VInAs (C2)

The starting structure is that of VSi2 (P6_422), with Si replaced by equal parts of In and As in one ordered arrangement.

Method
The geometry is from PBEsol (VASP, 500 eV cutoff) under symmetry constraints. Single-point runs followed with r2SCAN (GPAW). Values from the machine-learned potential MACE-MPA-0 follow a separate relaxation.

Computing times, on virtual CPUs of a shared server
Method | k-points | One run
PBEsol (VASP) | 8×8×5 | not given
r2SCAN (GPAW) | 8×8×5 | 6.4 min on 8 CPUs
MACE-MPA-0 | n/a | under 1 s on 1 CPU
One run is the wall time to compute the 9-atom cell from scratch, at fixed geometry with those k-points, plus any analysis of its bands, orbitals and charges, which differs between methods.

A machine-learned potential finds that this structure, once disturbed, distorts and gains at least 66 meV per atom. The density of states is a broadened average over interpolated bands, and can be 20% or more from the value at the Fermi level itself.

Structure
{"space_group": "C2 (No. 5)", "abc_angstrom": [4.695, 10.097, 6.672], "angles": [90, 91.05, 90], "sites": [["V", "4c", 0.2576, 0.2005, 0.6658], ["V", "2a", 0, 0.5689, 0], ["As", "2a", 0, 0.1716, 0], ["As", "4c", 0.2516, 0.0979, 0.3321], ["In", "2a", 0, 0.8635, 0], ["In", "4c", 0.2286, 0.3996, 0.3528]]}

Properties
Property | Method and value
Formation energy (eV/atom) | PBEsol gives −0.015, MACE-MPA-0 gives 0.055
Volume per atom (Å³) | PBEsol gives 17.57, MACE-MPA-0 gives 18.88
Density of states at E_F (states/eV per atom) | PBEsol gives 0.61, r2SCAN gives 0.54

It has no band gap in PBEsol, and the states at the Fermi level are mainly V d.

Stability
At 0 K, MACE-MPA-0 finds a vibration that is very soft or unstable.